Tetragonal ZnCP2 from first principles

ZnCP2 was built from ZnCN2 (I-42d) by replacing N by P.

Method
We optimised the atoms and lattice with plane-wave HSE06 in VASP, keeping the symmetry. For comparison we relaxed it with r2SCAN (VASP) and the machine-learned potential PET-OMAD-S.

Computing times, on virtual CPUs of a shared Intel Xeon server
Method | k-points | One run
HSE06 (VASP) | 3×3×3 | 13 min on 16 CPUs
r2SCAN (VASP) | 6×6×6 | 5.2 min on 16 CPUs
OFR2 (VASP) | 6×6×6 | 32 min on 8 CPUs
PET-OMAD-S | n/a | under 1 s on 1 CPU
One run is the wall time to compute the 16-atom cell from scratch, at fixed geometry with those k-points, plus any analysis of its bands, orbitals and charges, which differs between methods. Semilocal runs correct the energies, forces and stresses of HSE06 (VASP) for a coarse k-mesh, and a single run's time leaves them out.

The formation energy's elemental references include diamond-cubic C and orthorhombic P. The HSE06 k-mesh is coarse, which can put its gap about 0.1 eV off.

Structure
The crystal is tetragonal (I-42d). Its primitive cell in extended XYZ format, in Å:
16
Lattice="-5.5975 5.5975 3.1748 5.5975 -5.5975 3.1748 5.5975 5.5975 -3.1748" pbc="T T T"
C 2.799 6.493 -0.794
C 4.702 2.799 0.794
C 2.799 -0.896 2.381
C 0.896 2.799 3.968
P 1.973 6.507 0.603
P 4.688 1.973 -0.603
P 3.624 -0.909 3.778
P 0.909 3.624 2.572
P 9.222 0.909 0.984
P 6.507 -3.624 2.191
P 1.973 -0.909 0.984
P 4.688 3.624 2.191
Zn -2.799 6.093 2.381
Zn -0.496 2.799 0.794
Zn 2.799 5.102 2.381
Zn 0.496 8.396 0.794

Properties
Property | Method and value
Band gap (eV) | HSE06 gives 1.58, r2SCAN gives 0.97
Formation energy (eV/atom) | HSE06 gives 0.495, r2SCAN gives 0.422, PET-OMAD-S gives 0.588
Volume per atom (Å³) | HSE06 gives 24.87, r2SCAN gives 23.96, PET-OMAD-S gives 23.39
Bulk modulus (GPa) | PET-OMAD-S gives 34

Stability
At 0 K, PET-OMAD-S finds no imaginary vibration at the zone centre. In HSE06 it is unstable against its elements.